Relaxed structures: ZnO

A uniaxial stress strained ZnO along [111]. Positive strain is tensile. The atoms and the rest of the lattice relaxed, so that the only stress is the imposed one.

ZnO (F-43m), relaxed in revPBE (VASP):
{"group": "F-43m", "cell": {"a": 4.668}, "sites": [["O", "4c", 0.25, 0.25, 0.25], ["Zn", "4a", 0, 0, 0]]}

ZnO (F-43m), -1.5% uniaxial strain along [111], relaxed in PBEsol (Quantum ESPRESSO):
{"group": "R3m", "cell": {"a": 3.233, "c": 7.764}, "sites": [["O", "3a", 0, 0, 0.7484], ["Zn", "3a", 0, 0, 0.0016]]}

ZnO (F-43m), -1.5% uniaxial strain along [111], relaxed in revPBE (VASP):
{"group": "R3m", "cell": {"a": 3.315, "c": 7.964}, "sites": [["O", "3a", 0, 0, 0.2514], ["Zn", "3a", 0, 0, 0.9986]]}

ZnO (F-43m), -1.5% uniaxial strain along [111], relaxed in SCAN (VASP):
{"group": "R3m", "cell": {"a": 3.23, "c": 7.765}, "sites": [["O", "3a", 0, 0, 0.7484], ["Zn", "3a", 0, 0, 0.0016]]}

ZnO (F-43m), -1.5% uniaxial strain along [111], relaxed in PBEsol+D3(BJ) (SIESTA):
{"group": "R3m", "cell": {"a": 3.221, "c": 7.724}, "sites": [["O", "3a", 0, 0, 0.7482], ["Zn", "3a", 0, 0, 0.0018]]}

ZnO (F-43m), -3% uniaxial strain along [111], relaxed in PBEsol (Quantum ESPRESSO):
{"group": "R3m", "cell": {"a": 3.248, "c": 7.646}, "sites": [["O", "3a", 0, 0, 0.7466], ["Zn", "3a", 0, 0, 0.0034]]}

ZnO (F-43m), -3% uniaxial strain along [111], relaxed in revPBE (VASP):
{"group": "R3m", "cell": {"a": 3.328, "c": 7.843}, "sites": [["O", "3a", 0, 0, 0.747], ["Zn", "3a", 0, 0, 0.003]]}

ZnO (F-43m), -3% uniaxial strain along [111], relaxed in SCAN (VASP):
{"group": "R3m", "cell": {"a": 3.244, "c": 7.647}, "sites": [["O", "3a", 0, 0, 0.7469], ["Zn", "3a", 0, 0, 0.0031]]}

ZnO (F-43m), -3% uniaxial strain along [111], relaxed in PBEsol+D3(BJ) (SIESTA):
{"group": "R3m", "cell": {"a": 3.235, "c": 7.607}, "sites": [["O", "3a", 0, 0, 0.2536], ["Zn", "3a", 0, 0, 0.9964]]}

ZnO (F-43m), -4.5% uniaxial strain along [111], relaxed in PBEsol (Quantum ESPRESSO):
{"group": "R3m", "cell": {"a": 3.263, "c": 7.527}, "sites": [["O", "3a", 0, 0, 0.2553], ["Zn", "3a", 0, 0, 0.9947]]}

ZnO (F-43m), -4.5% uniaxial strain along [111], relaxed in revPBE (VASP):
{"group": "R3m", "cell": {"a": 3.342, "c": 7.722}, "sites": [["O", "3a", 0, 0, 0.7453], ["Zn", "3a", 0, 0, 0.0047]]}

ZnO (F-43m), -4.5% uniaxial strain along [111], relaxed in SCAN (VASP):
{"group": "R3m", "cell": {"a": 3.261, "c": 7.528}, "sites": [["O", "3a", 0, 0, 0.2551], ["Zn", "3a", 0, 0, 0.9949]]}

ZnO (F-43m), -4.5% uniaxial strain along [111], relaxed in PBEsol+D3(BJ) (SIESTA):
{"group": "R3m", "cell": {"a": 3.247, "c": 7.489}, "sites": [["O", "3a", 0, 0, 0.2555], ["Zn", "3a", 0, 0, 0.9945]]}

ZnO (F-43m), -4.5% uniaxial strain along [111], other dimensions held, relaxed in PBEsol (Quantum ESPRESSO):
{"group": "R3m", "cell": {"a": 3.218, "c": 7.527}, "sites": [["O", "3a", 0, 0, 0.2543], ["Zn", "3a", 0, 0, 0.9957]]}

ZnO (F-43m), -4.5% uniaxial strain along [111], other dimensions held, relaxed in revPBE (VASP):
{"group": "R3m", "cell": {"a": 3.301, "c": 7.722}, "sites": [["O", "3a", 0, 0, 0.7461], ["Zn", "3a", 0, 0, 0.0039]]}

ZnO (F-43m), -4.5% uniaxial strain along [111], other dimensions held, relaxed in SCAN (VASP):
{"group": "R3m", "cell": {"a": 3.218, "c": 7.528}, "sites": [["O", "3a", 0, 0, 0.746], ["Zn", "3a", 0, 0, 0.004]]}

ZnO (F-43m), -4.5% uniaxial strain along [111], other dimensions held, relaxed in PBEsol+D3(BJ) (SIESTA):
{"group": "R3m", "cell": {"a": 3.201, "c": 7.489}, "sites": [["O", "3a", 0, 0, 0.2545], ["Zn", "3a", 0, 0, 0.9955]]}
